Relaxed structures: Sc2Pd2AgAu

In Sc2Pd2AgAu, every Ag atom was replaced by Li, Cu, Zn or Hg. Each began in the structure of Sc2Pd2AgAu, and the atoms and the lattice relaxed within its symmetry.

Sc2Pd2AgAu (Amm2), relaxed in WC (GPAW):
{"group": "Amm2", "cell": {"a": 4.852, "b": 4.851, "c": 8.797}, "sites": [["Ag", "2b", 0.5, 0, 0.1798], ["Au", "2a", 0, 0, 0.6709], ["Pd", "2a", 0, 0, 0.3456], ["Pd", "2b", 0.5, 0, 0.8527], ["Sc", "2a", 0, 0, 0.0003], ["Sc", "2b", 0.5, 0, 0.5061]]}

Sc2Pd2AgAu (Amm2), relaxed in MS-PBEl (VASP):
{"group": "Amm2", "cell": {"a": 4.899, "b": 4.898, "c": 8.837}, "sites": [["Ag", "2b", 0.5, 0, 0.1794], ["Au", "2a", 0, 0, 0.672], ["Pd", "2a", 0, 0, 0.3455], ["Pd", "2b", 0.5, 0, 0.8507], ["Sc", "2a", 0, 0, 0.0019], ["Sc", "2b", 0.5, 0, 0.5058]]}

Sc2Pd2AgAu (Amm2), relaxed in HSE12s (our DFT code):
{"group": "Amm2", "cell": {"a": 4.879, "b": 4.878, "c": 8.957}, "sites": [["Ag", "2b", 0.5, 0, 0.18], ["Au", "2a", 0, 0, 0.67], ["Pd", "2a", 0, 0, 0.3479], ["Pd", "2b", 0.5, 0, 0.8544], ["Sc", "2a", 0, 0, 0.998], ["Sc", "2b", 0.5, 0, 0.5051]]}

Sc2Pd2AgAu (Amm2), relaxed in rev-vdW-DF2 (CP2K):
{"group": "Amm2", "cell": {"a": 4.88, "b": 4.88, "c": 8.872}, "sites": [["Ag", "2b", 0.5, 0, 0.1794], ["Au", "2a", 0, 0, 0.6701], ["Pd", "2a", 0, 0, 0.3466], ["Pd", "2b", 0.5, 0, 0.8536], ["Sc", "2a", 0, 0, 0.9995], ["Sc", "2b", 0.5, 0, 0.5062]]}

Sc2Pd2LiAu (Amm2), relaxed in PBEsol (our DFT code):
{"group": "Amm2", "cell": {"a": 4.753, "b": 4.763, "c": 8.899}, "sites": [["Au", "2a", 0, 0, 0.3327], ["Li", "2b", 0.5, 0, 0.8051], ["Pd", "2a", 0, 0, 0.6612], ["Pd", "2b", 0.5, 0, 0.147], ["Sc", "2a", 0, 0, 0.0057], ["Sc", "2b", 0.5, 0, 0.493]]}

Sc2Pd2LiAu (Amm2), relaxed in r2SCAN+SOC (our DFT code):
{"group": "Amm2", "cell": {"a": 4.782, "b": 4.793, "c": 8.99}, "sites": [["Au", "2a", 0, 0, 0.3338], ["Li", "2b", 0.5, 0, 0.804], ["Pd", "2a", 0, 0, 0.6628], ["Pd", "2b", 0.5, 0, 0.1451], ["Sc", "2a", 0, 0, 0.0068], ["Sc", "2b", 0.5, 0, 0.4922]]}

Sc2Pd2LiAu (Amm2), relaxed in HSE06 (our DFT code):
{"group": "Amm2", "cell": {"a": 4.796, "b": 4.808, "c": 9.024}, "sites": [["Au", "2a", 0, 0, 0.3336], ["Li", "2b", 0.5, 0, 0.8044], ["Pd", "2a", 0, 0, 0.6606], ["Pd", "2b", 0.5, 0, 0.146], ["Sc", "2a", 0, 0, 0.007], ["Sc", "2b", 0.5, 0, 0.493]]}

Sc2Pd2LiAu (Amm2), relaxed in HSE12s (our DFT code):
{"group": "Amm2", "cell": {"a": 4.799, "b": 4.81, "c": 9.037}, "sites": [["Au", "2a", 0, 0, 0.3337], ["Li", "2b", 0.5, 0, 0.804], ["Pd", "2a", 0, 0, 0.6606], ["Pd", "2b", 0.5, 0, 0.1458], ["Sc", "2a", 0, 0, 0.0075], ["Sc", "2b", 0.5, 0, 0.493]]}

Sc2Pd2CuAu (Amm2), relaxed in PBEsol (our DFT code):
{"group": "Amm2", "cell": {"a": 4.779, "b": 4.802, "c": 8.564}, "sites": [["Au", "2a", 0, 0, 0.3283], ["Cu", "2b", 0.5, 0, 0.82], ["Pd", "2a", 0, 0, 0.6616], ["Pd", "2b", 0.5, 0, 0.1477], ["Sc", "2a", 0, 0, 0.994], ["Sc", "2b", 0.5, 0, 0.4931]]}

Sc2Pd2CuAu (Amm2), relaxed in r2SCAN+SOC (our DFT code):
{"group": "Amm2", "cell": {"a": 4.814, "b": 4.838, "c": 8.627}, "sites": [["Au", "2a", 0, 0, 0.329], ["Cu", "2b", 0.5, 0, 0.82], ["Pd", "2a", 0, 0, 0.6624], ["Pd", "2b", 0.5, 0, 0.1465], ["Sc", "2a", 0, 0, 0.9943], ["Sc", "2b", 0.5, 0, 0.4923]]}

Sc2Pd2CuAu (Amm2), relaxed in HSE06 (our DFT code):
{"group": "Amm2", "cell": {"a": 4.829, "b": 4.848, "c": 8.692}, "sites": [["Au", "2a", 0, 0, 0.3289], ["Cu", "2b", 0.5, 0, 0.8204], ["Pd", "2a", 0, 0, 0.6601], ["Pd", "2b", 0.5, 0, 0.146], ["Sc", "2a", 0, 0, 0.9955], ["Sc", "2b", 0.5, 0, 0.4936]]}

Sc2Pd2CuAu (Amm2), relaxed in HSE12s (our DFT code):
{"group": "Amm2", "cell": {"a": 4.829, "b": 4.848, "c": 8.717}, "sites": [["Au", "2a", 0, 0, 0.3289], ["Cu", "2b", 0.5, 0, 0.8199], ["Pd", "2a", 0, 0, 0.6598], ["Pd", "2b", 0.5, 0, 0.1459], ["Sc", "2a", 0, 0, 0.9962], ["Sc", "2b", 0.5, 0, 0.494]]}

Sc2Pd2ZnAu (Amm2), relaxed in PBEsol (our DFT code):
{"group": "Amm2", "cell": {"a": 4.802, "b": 4.828, "c": 8.624}, "sites": [["Au", "2a", 0, 0, 0.332], ["Pd", "2a", 0, 0, 0.665], ["Pd", "2b", 0.5, 0, 0.145], ["Sc", "2a", 0, 0, 0.9996], ["Sc", "2b", 0.5, 0, 0.4896], ["Zn", "2b", 0.5, 0, 0.8133]]}

Sc2Pd2ZnAu (Amm2), relaxed in r2SCAN+SOC (our DFT code):
{"group": "Amm2", "cell": {"a": 4.835, "b": 4.863, "c": 8.692}, "sites": [["Au", "2a", 0, 0, 0.3331], ["Pd", "2a", 0, 0, 0.6664], ["Pd", "2b", 0.5, 0, 0.1437], ["Sc", "2a", 0, 0, 0.0001], ["Sc", "2b", 0.5, 0, 0.4888], ["Zn", "2b", 0.5, 0, 0.8126]]}

Sc2Pd2ZnAu (Amm2), relaxed in HSE06 (our DFT code):
{"group": "Amm2", "cell": {"a": 4.853, "b": 4.874, "c": 8.744}, "sites": [["Au", "2a", 0, 0, 0.3329], ["Pd", "2a", 0, 0, 0.6644], ["Pd", "2b", 0.5, 0, 0.1429], ["Sc", "2a", 0, 0, 0.0011], ["Sc", "2b", 0.5, 0, 0.4897], ["Zn", "2b", 0.5, 0, 0.8135]]}

Sc2Pd2ZnAu (Amm2), relaxed in HSE12s (our DFT code):
{"group": "Amm2", "cell": {"a": 4.852, "b": 4.872, "c": 8.77}, "sites": [["Au", "2a", 0, 0, 0.3331], ["Pd", "2a", 0, 0, 0.6643], ["Pd", "2b", 0.5, 0, 0.1428], ["Sc", "2a", 0, 0, 0.0019], ["Sc", "2b", 0.5, 0, 0.4897], ["Zn", "2b", 0.5, 0, 0.8128]]}

Sc2Pd2HgAu (Amm2), relaxed in PBEsol (our DFT code):
{"group": "Amm2", "cell": {"a": 4.89, "b": 4.895, "c": 8.777}, "sites": [["Au", "2a", 0, 0, 0.3306], ["Hg", "2b", 0.5, 0, 0.8191], ["Pd", "2a", 0, 0, 0.6538], ["Pd", "2b", 0.5, 0, 0.1475], ["Sc", "2a", 0, 0, 0.002], ["Sc", "2b", 0.5, 0, 0.4916]]}

Sc2Pd2HgAu (Amm2), relaxed in WC (GPAW):
{"group": "Amm2", "cell": {"a": 4.903, "b": 4.907, "c": 8.819}, "sites": [["Au", "2a", 0, 0, 0.3311], ["Hg", "2b", 0.5, 0, 0.8187], ["Pd", "2a", 0, 0, 0.6536], ["Pd", "2b", 0.5, 0, 0.1468], ["Sc", "2a", 0, 0, 0.0026], ["Sc", "2b", 0.5, 0, 0.4917]]}

Sc2Pd2HgAu (Amm2), relaxed in MS-PBEl (VASP):
{"group": "Amm2", "cell": {"a": 4.947, "b": 4.949, "c": 8.847}, "sites": [["Au", "2a", 0, 0, 0.3305], ["Hg", "2b", 0.5, 0, 0.8187], ["Pd", "2a", 0, 0, 0.6541], ["Pd", "2b", 0.5, 0, 0.1483], ["Sc", "2a", 0, 0, 0.0023], ["Sc", "2b", 0.5, 0, 0.4908]]}

Sc2Pd2HgAu (Amm2), relaxed in r2SCAN+SOC (our DFT code):
{"group": "Amm2", "cell": {"a": 4.93, "b": 4.934, "c": 8.825}, "sites": [["Au", "2a", 0, 0, 0.3317], ["Hg", "2b", 0.5, 0, 0.8189], ["Pd", "2a", 0, 0, 0.6544], ["Pd", "2b", 0.5, 0, 0.1469], ["Sc", "2a", 0, 0, 0.0018], ["Sc", "2b", 0.5, 0, 0.491]]}

Sc2Pd2HgAu (Amm2), relaxed in HSE06 (our DFT code):
{"group": "Amm2", "cell": {"a": 4.935, "b": 4.936, "c": 8.894}, "sites": [["Au", "2a", 0, 0, 0.332], ["Hg", "2b", 0.5, 0, 0.8188], ["Pd", "2a", 0, 0, 0.653], ["Pd", "2b", 0.5, 0, 0.1455], ["Sc", "2a", 0, 0, 0.0032], ["Sc", "2b", 0.5, 0, 0.492]]}

Sc2Pd2HgAu (Amm2), relaxed in HSE12s (our DFT code):
{"group": "Amm2", "cell": {"a": 4.933, "b": 4.934, "c": 8.915}, "sites": [["Au", "2a", 0, 0, 0.3322], ["Hg", "2b", 0.5, 0, 0.8184], ["Pd", "2a", 0, 0, 0.6529], ["Pd", "2b", 0.5, 0, 0.1452], ["Sc", "2a", 0, 0, 0.0038], ["Sc", "2b", 0.5, 0, 0.4921]]}

Sc2Pd2HgAu (Amm2), relaxed in rev-vdW-DF2 (CP2K):
{"group": "Amm2", "cell": {"a": 4.935, "b": 4.939, "c": 8.888}, "sites": [["Au", "2a", 0, 0, 0.3315], ["Hg", "2b", 0.5, 0, 0.8197], ["Pd", "2a", 0, 0, 0.6522], ["Pd", "2b", 0.5, 0, 0.1464], ["Sc", "2a", 0, 0, 0.003], ["Sc", "2b", 0.5, 0, 0.4919]]}

Sc2Pd2CuAu (Amm2), held on the lattice of Sc2Pd2AgAu, relaxed in r2SCAN (our DFT code):
{"group": "Amm2", "cell": {"a": 4.882, "b": 4.882, "c": 8.856}, "sites": [["Au", "2a", 0, 0, 0.3298], ["Cu", "2b", 0.5, 0, 0.82], ["Pd", "2a", 0, 0, 0.6611], ["Pd", "2b", 0.5, 0, 0.1444], ["Sc", "2a", 0, 0, 0.9958], ["Sc", "2b", 0.5, 0, 0.4934]]}

Sc2Pd2CuAu (Amm2), held on the lattice of Sc2Pd2AgAu, relaxed in PBEsol (our DFT code):
{"group": "Amm2", "cell": {"a": 4.841, "b": 4.841, "c": 8.769}, "sites": [["Au", "2a", 0, 0, 0.3289], ["Cu", "2b", 0.5, 0, 0.8197], ["Pd", "2a", 0, 0, 0.6607], ["Pd", "2b", 0.5, 0, 0.1466], ["Sc", "2a", 0, 0, 0.9953], ["Sc", "2b", 0.5, 0, 0.4935]]}

Sc2Pd2CuAu (Amm2), held on the lattice of Sc2Pd2AgAu, relaxed in r2SCAN+SOC (our DFT code):
{"group": "Amm2", "cell": {"a": 4.877, "b": 4.876, "c": 8.852}, "sites": [["Au", "2a", 0, 0, 0.6701], ["Cu", "2b", 0.5, 0, 0.1802], ["Pd", "2a", 0, 0, 0.3385], ["Pd", "2b", 0.5, 0, 0.855], ["Sc", "2a", 0, 0, 0.0043], ["Sc", "2b", 0.5, 0, 0.5073]]}

Sc2Pd2CuAu (Amm2), held on the lattice of Sc2Pd2AgAu, relaxed in HSE06 (our DFT code):
{"group": "Amm2", "cell": {"a": 4.886, "b": 4.885, "c": 8.916}, "sites": [["Au", "2a", 0, 0, 0.6703], ["Cu", "2b", 0.5, 0, 0.1794], ["Pd", "2a", 0, 0, 0.3415], ["Pd", "2b", 0.5, 0, 0.8557], ["Sc", "2a", 0, 0, 0.0029], ["Sc", "2b", 0.5, 0, 0.5055]]}

Sc2Pd2CuAu (Amm2), held on the lattice of Sc2Pd2AgAu, relaxed in HSE12s (our DFT code):
{"group": "Amm2", "cell": {"a": 4.879, "b": 4.878, "c": 8.957}, "sites": [["Au", "2a", 0, 0, 0.6702], ["Cu", "2b", 0.5, 0, 0.1801], ["Pd", "2a", 0, 0, 0.3422], ["Pd", "2b", 0.5, 0, 0.8559], ["Sc", "2a", 0, 0, 0.002], ["Sc", "2b", 0.5, 0, 0.505]]}
